Computed properties of Ti2Pt2S6TeSe (Cm)

Ti2Pt2S6TeSe was derived from SnPtS3Se (Pm; itself made from PtS2 by substitution) by replacing 50% of the Se by Te in an ordered pattern, then replacing Sn by Ti.

How was it computed?
The geometry is from r2SCAN+D3(BJ) (our DFT code, 500 eV cutoff) under symmetry constraints. Values from the hybrid HSE06+D3(BJ) (our DFT code) and rVV10 (our DFT code) follow a separate relaxation.

Computing times, on virtual CPUs of a shared AMD EPYC server
Method | k-points | One run
r2SCAN+D3(BJ) (our DFT code) | 6×6×6 | 3.1 min on 1 CPU
rVV10 (our DFT code) | 6×6×6 | 2.2 min on 1 CPU
r2SCAN (our DFT code) | 6×6×6 | 2 min on 1 CPU
MS1 (VASP) | 6×6×6 | not given
PBEsol0 (VASP) | 3×3×3 | not given
HSE06+D3(BJ) (our DFT code) | 6×6×6 | 1.7 min on 8 CPUs
One run is the wall time to compute the 12-atom cell from scratch, at fixed geometry with those k-points, plus any analysis of its bands, orbitals and charges, which differs between methods.

Spin-orbit coupling is left out of the properties listed below, though the crystal holds Pt and Te. The formation energy's elemental references include the S8 molecule. HSE06+D3(BJ) (our DFT code): In tests on layered crystals, this functional made a layer's own lattice about 1% too small, and put the layers about 3% too close.

What does the calculation predict?
Property | r2SCAN+D3(BJ) | HSE06+D3(BJ) | rVV10
Band gap (eV) | 0.26 | 0.42 | 0.00
Formation energy (eV/atom) | −0.944 | −0.953 | −0.842
Volume per atom (Å³) | 20.41 | 19.03 | 21.00
Harmonic-mean electron mass (m_e) | n/a | 0.489 | n/a

The hybrid PBEsol0 in the program VASP disagrees on the band gap, giving 1.28 eV.

What is known of its stability?
At 0 K, r2SCAN+D3(BJ) finds no imaginary vibration at the zone centre.

Where are the atoms?
{"space_group": "Cm (No. 8)", "abc_angstrom": [11.763, 7.053, 8.02], "angles": [90, 132.58, 90], "sites": [["S", "4b", 0.4639, 0.2494, 0.1742], ["S", "4b", 0.0109, 0.2514, 0.8103], ["S", "2a", 0.7941, 0, 0.3144], ["S", "2a", 0.2908, 0, 0.3217], ["Te", "2a", 0.2052, 0, 0.6772], ["Se", "2a", 0.7197, 0, 0.6706], ["Ti", "2a", 0.0258, 0, 0.0428], ["Ti", "2a", 0.5321, 0, 0.0536], ["Pt", "4b", 0.2413, 0.2527, 0.4754]]}